Crystal record: SiTaC2 (R-3m)

This crystal was modelled from TiTaC2 (R-3m; itself made from TaC by substitution) by replacing Ti by Si.

Method
PBEsol: plane-wave DFT, gave the structure
PET-MAD-S 1.6: machine-learned potential, relaxed for itself

Computing times, on virtual CPUs of a shared Intel Xeon (Granite Rapids) server
Method | k-points | One run
PBEsol | 15×15×15 | 35 s on 1 CPU
r2SCAN | 15×15×15 | 54 s on 1 CPU
PET-MAD-S 1.6 | n/a | under 1 s on 1 CPU
One run is the wall time to compute the 4-atom cell from scratch, at fixed geometry with those k-points, plus any analysis of its bands, orbitals and charges, which differs between methods.

The formation energy's elemental references include diamond-cubic C. The plasma energy is the unscreened one, from the bands' slopes on the Fermi surface, which was sampled on a fine grid of its own, and not on the k-mesh. It is not the plasmon's energy, which is shifted by transitions between bands. Among metals that have been measured, Drude fits to optical data mostly come within 10% of such values for simple and noble metals. They are up to about 40% lower for transition metals and their compounds, and lower still for strongly correlated ones. The mean over directions is a root mean square. Spin-orbit coupling can matter with Ta: in tests on metals with 5d elements, it lowered the plasma energy by 5% typically and 17% at most. The resistivity is only the part that phonons cause in a perfect, ordered crystal, by the Boltzmann equation with harmonic phonons and no thermal expansion. In tests, half of 39 compounds measured 1.2 to 2 times PBEsol's, in part from their defects. A third measured more, carbides often several times as much, and a few somewhat less. Spin-orbit coupling is left out, and can matter with Ta: in tests with Ta, W, Re, Ir and Pt, leaving it out put the resistivity 4 to 36% low. The mean over directions is the inverse of the mean conductivity, and is near a polycrystal's value.

Structure
The crystal is trigonal (R-3m). Its primitive cell in JSON:
{"lattice_angstrom": [[-2.974, 0.0, 0.0], [1.487, -2.5755, 0.0], [1.487, 0.8585, 5.0559]], "species": ["C", "C", "Si", "Ta"], "fractional": [[0.5195, 0.2597, 0.7792], [0.4805, 0.7403, 0.2208], [0.0, 0.0, 0.0], [0.0, 0.5, 0.5]]}

Stability
At 0 K, PBEsol finds no imaginary vibration in a supercell of 108 atoms. In PBEsol it is unstable against its elements.

Properties
Method | Formation energy (eV/atom) | Volume per atom (Å³) | Resistivity from phonons at 300 K (mean over directions), in μΩ cm | Drude plasma energy (mean over directions), in eV
PBEsol | 0.057 | 9.68 | 16.8 | 5.82
PET-MAD-S 1.6 | 0.147 | 9.85 | n/a | n/a

It has no band gap in PBEsol, and the states at the Fermi level are mainly Ta d and C p.